Relaxed structures: GeO

One point defect at a time was put into GeO: O vacancy; Ge vacancy; Ge interstitial. The perfect cell has 32 atoms. Its lattice was held, and the atoms relaxed.

GeO (P4/nmm), relaxed in optB88-vdW (CP2K):
{"group": "P4/nmm", "origin": 2, "cell": {"a": 3.647, "c": 4.57}, "sites": [["Ge", "2c", 0.25, 0.25, 0.7697], ["O", "2a", 0.25, 0.75, 0]]}

A neutral O vacancy in GeO (P4/nmm), 32-atom cell, relaxed in r2SCAN+rVV10 (VASP):
{"group": "I-42m", "cell": {"a": 10.053, "c": 8.61}, "sites": [["Ge", "8i", 0.1201, 0.1201, 0.1177], ["Ge", "8i", 0.1258, 0.1258, 0.6199], ["Ge", "16j", 0.1252, 0.3732, 0.3803], ["O", "2b", 0, 0, 0.5], ["O", "4c", 0, 0.5, 0], ["O", "8f", 0, 0.2488, 0], ["O", "8g", 0, 0.25, 0.5], ["O", "8i", 0.2496, 0.2496, 0.0016]]}

A neutral O vacancy in GeO (P4/nmm), 32-atom cell, relaxed in rev-vdW-DF2 (VASP):
{"group": "I-42m", "cell": {"a": 10.195, "c": 8.785}, "sites": [["Ge", "8i", 0.1197, 0.1197, 0.117], ["Ge", "8i", 0.1257, 0.1257, 0.6189], ["Ge", "16j", 0.1253, 0.3728, 0.3817], ["O", "2b", 0, 0, 0.5], ["O", "4c", 0, 0.5, 0], ["O", "8f", 0, 0.2476, 0], ["O", "8g", 0, 0.2499, 0.5], ["O", "8i", 0.2497, 0.2497, 0.0025]]}

A neutral O vacancy in GeO (P4/nmm), 32-atom cell, relaxed in optB88-vdW (CP2K):
{"group": "I-42m", "cell": {"a": 10.316, "c": 9.139}, "sites": [["Ge", "8i", 0.1195, 0.1195, 0.1139], ["Ge", "8i", 0.1257, 0.1257, 0.6157], ["Ge", "16j", 0.1252, 0.3725, 0.3852], ["O", "2b", 0, 0, 0.5], ["O", "4c", 0, 0.5, 0], ["O", "8f", 0, 0.2463, 0], ["O", "8g", 0, 0.2505, 0.5], ["O", "8i", 0.2497, 0.2497, 0.5024]]}

A neutral Ge vacancy in GeO (P4/nmm), 32-atom cell, relaxed in r2SCAN+rVV10 (VASP):
{"group": "I4mm", "cell": {"a": 10.053, "c": 8.61}, "sites": [["Ge", "2a", 0, 0, 0.5146], ["Ge", "4b", 0, 0.5, 0.0042], ["Ge", "8c", 0.2471, 0.2471, 0.0085], ["Ge", "8d", 0, 0.2392, 0.2386], ["Ge", "8d", 0, 0.2586, 0.7431], ["O", "8c", 0.1257, 0.1257, 0.631], ["O", "8c", 0.1357, 0.1357, 0.133], ["O", "16e", 0.1212, 0.3771, 0.6192]]}

A neutral Ge vacancy in GeO (P4/nmm), 32-atom cell, relaxed in rev-vdW-DF2 (VASP):
{"group": "I4mm", "cell": {"a": 10.195, "c": 8.785}, "sites": [["Ge", "2a", 0, 0, 0.5161], ["Ge", "4b", 0, 0.5, 0.0053], ["Ge", "8c", 0.2471, 0.2471, 0.0096], ["Ge", "8d", 0, 0.2398, 0.2377], ["Ge", "8d", 0, 0.2587, 0.7419], ["O", "8c", 0.126, 0.126, 0.6315], ["O", "8c", 0.1363, 0.1363, 0.1333], ["O", "16e", 0.121, 0.3774, 0.6188]]}

A neutral Ge vacancy in GeO (P4/nmm), 32-atom cell, relaxed in optB88-vdW (CP2K):
{"group": "I4mm", "cell": {"a": 10.316, "c": 9.139}, "sites": [["Ge", "2a", 0, 0, 0.5189], ["Ge", "4b", 0, 0.5, 0.0092], ["Ge", "8c", 0.246, 0.246, 0.0131], ["Ge", "8d", 0, 0.2396, 0.2356], ["Ge", "8d", 0, 0.2579, 0.7378], ["O", "8c", 0.126, 0.126, 0.6304], ["O", "8c", 0.1367, 0.1367, 0.1348], ["O", "16e", 0.1207, 0.3773, 0.6187]]}
